Relaxed structures: C6H14O5

In C6H14O5 at 3 GPa, every C atom was replaced by Si, Ge or Sn. Each began in the structure of C6H14O5, and the atoms and the lattice relaxed at 3 GPa within its symmetry.

Si6H14O5 (C2), at 3 GPa, relaxed in r2SCAN+D3(BJ) (our DFT code):
{"group": "C2", "cell": {"a": 11.729, "b": 8.982, "c": 4.776, "beta": 93.37}, "sites": [["H", "4c", 0.0473, 0.6624, 0.8889], ["H", "4c", 0.0895, 0.2099, 0.9662], ["H", "4c", 0.1044, 0.8715, 0.0898], ["H", "4c", 0.134, 0.4432, 0.209], ["H", "4c", 0.1527, 0.8507, 0.6695], ["H", "4c", 0.2184, 0.5392, 0.8058], ["H", "4c", 0.2215, 0.6923, 0.1898], ["O", "2a", 0, 0.7272, 0], ["O", "4c", 0.1395, 0.9603, 0.177], ["O", "4c", 0.1459, 0.5612, 0.7033], ["Si", "4c", 0.0987, 0.9744, 0.5039], ["Si", "4c", 0.0991, 0.4201, 0.4992], ["Si", "4c", 0.1566, 0.198, 0.7134]]}

Si6H14O5 (C2), at 3 GPa, relaxed in rVV10 (our DFT code):
{"group": "C2", "cell": {"a": 11.823, "b": 9.017, "c": 4.81, "beta": 92.5}, "sites": [["H", "4c", 0.0471, 0.6657, 0.8858], ["H", "4c", 0.0896, 0.2108, 0.9736], ["H", "4c", 0.1071, 0.8723, 0.0916], ["H", "4c", 0.1367, 0.4413, 0.2116], ["H", "4c", 0.151, 0.8483, 0.6705], ["H", "4c", 0.2159, 0.54, 0.8059], ["H", "4c", 0.2218, 0.6907, 0.1906], ["O", "2a", 0, 0.7315, 0], ["O", "4c", 0.1428, 0.961, 0.1804], ["O", "4c", 0.1433, 0.5619, 0.7043], ["Si", "4c", 0.0985, 0.9738, 0.5086], ["Si", "4c", 0.099, 0.4182, 0.5003], ["Si", "4c", 0.1565, 0.1972, 0.719]]}

Si6H14O5 (C2), at 3 GPa, relaxed in HSE06+D3 (VASP):
{"group": "C2", "cell": {"a": 11.76, "b": 8.97, "c": 4.891, "beta": 93.17}, "sites": [["H", "4c", 0.0468, 0.6662, 0.8903], ["H", "4c", 0.0904, 0.2069, 0.9636], ["H", "4c", 0.1037, 0.8744, 0.098], ["H", "4c", 0.1373, 0.4425, 0.2266], ["H", "4c", 0.1506, 0.8509, 0.6708], ["H", "4c", 0.2173, 0.5396, 0.8035], ["H", "4c", 0.2221, 0.6909, 0.199], ["O", "2a", 0, 0.731, 0], ["O", "4c", 0.1406, 0.9604, 0.1888], ["O", "4c", 0.1428, 0.5588, 0.7122], ["Si", "4c", 0.0984, 0.9745, 0.5065], ["Si", "4c", 0.0987, 0.4193, 0.5067], ["Si", "4c", 0.1558, 0.197, 0.7139]]}

Ge6H14O5 (C2), at 3 GPa, relaxed in r2SCAN+D3(BJ) (our DFT code):
{"group": "C2", "cell": {"a": 11.889, "b": 9.14, "c": 4.794, "beta": 91.6}, "sites": [["Ge", "4c", 0.1002, 0.971, 0.5172], ["Ge", "4c", 0.1006, 0.4161, 0.4902], ["Ge", "4c", 0.1614, 0.197, 0.7239], ["H", "4c", 0.0484, 0.6654, 0.8904], ["H", "4c", 0.0935, 0.2144, 0.9869], ["H", "4c", 0.11, 0.8725, 0.0854], ["H", "4c", 0.1403, 0.4496, 0.1976], ["H", "4c", 0.1546, 0.8383, 0.6584], ["H", "4c", 0.2148, 0.6911, 0.1943], ["H", "4c", 0.2152, 0.5379, 0.8094], ["O", "2a", 0, 0.7297, 0], ["O", "4c", 0.1459, 0.9607, 0.1601], ["O", "4c", 0.1462, 0.5678, 0.7094]]}

Ge6H14O5 (C2), at 3 GPa, relaxed in rVV10 (our DFT code):
{"group": "C2", "cell": {"a": 12.027, "b": 9.215, "c": 4.813, "beta": 90.64}, "sites": [["Ge", "4c", 0.1005, 0.9689, 0.5196], ["Ge", "4c", 0.1012, 0.4157, 0.4874], ["Ge", "4c", 0.1615, 0.1962, 0.73], ["H", "4c", 0.0486, 0.6669, 0.8881], ["H", "4c", 0.0913, 0.2165, 0.9947], ["H", "4c", 0.113, 0.8717, 0.0818], ["H", "4c", 0.142, 0.4504, 0.1916], ["H", "4c", 0.1553, 0.8339, 0.6538], ["H", "4c", 0.2133, 0.5389, 0.8113], ["H", "4c", 0.215, 0.6903, 0.1883], ["O", "2a", 0, 0.7318, 0], ["O", "4c", 0.1464, 0.5709, 0.7069], ["O", "4c", 0.1484, 0.9609, 0.1548]]}

Ge6H14O5 (C2), at 3 GPa, relaxed in HSE06+D3 (VASP):
{"group": "C2", "cell": {"a": 11.95, "b": 9.158, "c": 4.891, "beta": 91.18}, "sites": [["Ge", "4c", 0.0999, 0.971, 0.5182], ["Ge", "4c", 0.1003, 0.4153, 0.4972], ["Ge", "4c", 0.1608, 0.196, 0.7247], ["H", "4c", 0.0478, 0.6692, 0.8913], ["H", "4c", 0.0946, 0.2121, 0.9861], ["H", "4c", 0.1104, 0.8757, 0.0909], ["H", "4c", 0.1434, 0.4482, 0.2126], ["H", "4c", 0.1527, 0.8389, 0.6598], ["H", "4c", 0.2135, 0.5384, 0.8078], ["H", "4c", 0.2156, 0.6896, 0.203], ["O", "2a", 0, 0.7334, 0], ["O", "4c", 0.1427, 0.5648, 0.717], ["O", "4c", 0.1475, 0.961, 0.1705]]}

Sn6H14O5 (C2), at 3 GPa, relaxed in r2SCAN+D3(BJ) (our DFT code):
{"group": "C2", "cell": {"a": 13.534, "b": 9.105, "c": 4.855, "beta": 100.14}, "sites": [["H", "4c", 0.0553, 0.2939, 0.0188], ["H", "4c", 0.0632, 0.7944, 0.8125], ["H", "4c", 0.1635, 0.2348, 0.408], ["H", "4c", 0.1784, 0.4421, 0.0913], ["H", "4c", 0.192, 0.5173, 0.6586], ["H", "4c", 0.2056, 0.1137, 0.9037], ["H", "4c", 0.2396, 0.2863, 0.9156], ["O", "2a", 0, 0.2168, 0], ["O", "4c", 0.1064, 0.4455, 0.0865], ["O", "4c", 0.1841, 0.0213, 0.8114], ["Sn", "4c", 0.0936, 0.5812, 0.4151], ["Sn", "4c", 0.0945, 0.0788, 0.4262], ["Sn", "4c", 0.1408, 0.8353, 0.1272]]}

Sn6H14O5 (C2), at 3 GPa, relaxed in rVV10 (our DFT code):
{"group": "C2", "cell": {"a": 13.718, "b": 9.189, "c": 4.888, "beta": 101.01}, "sites": [["H", "4c", 0.0553, 0.2972, 0.0105], ["H", "4c", 0.0618, 0.794, 0.8083], ["H", "4c", 0.1662, 0.2373, 0.4092], ["H", "4c", 0.1791, 0.4443, 0.0829], ["H", "4c", 0.1958, 0.5091, 0.6504], ["H", "4c", 0.2073, 0.1141, 0.9112], ["H", "4c", 0.2408, 0.2812, 0.9225], ["O", "2a", 0, 0.2202, 0], ["O", "4c", 0.1066, 0.4479, 0.0707], ["O", "4c", 0.1844, 0.022, 0.8175], ["Sn", "4c", 0.094, 0.5781, 0.4162], ["Sn", "4c", 0.0944, 0.0828, 0.4237], ["Sn", "4c", 0.1409, 0.8349, 0.1275]]}
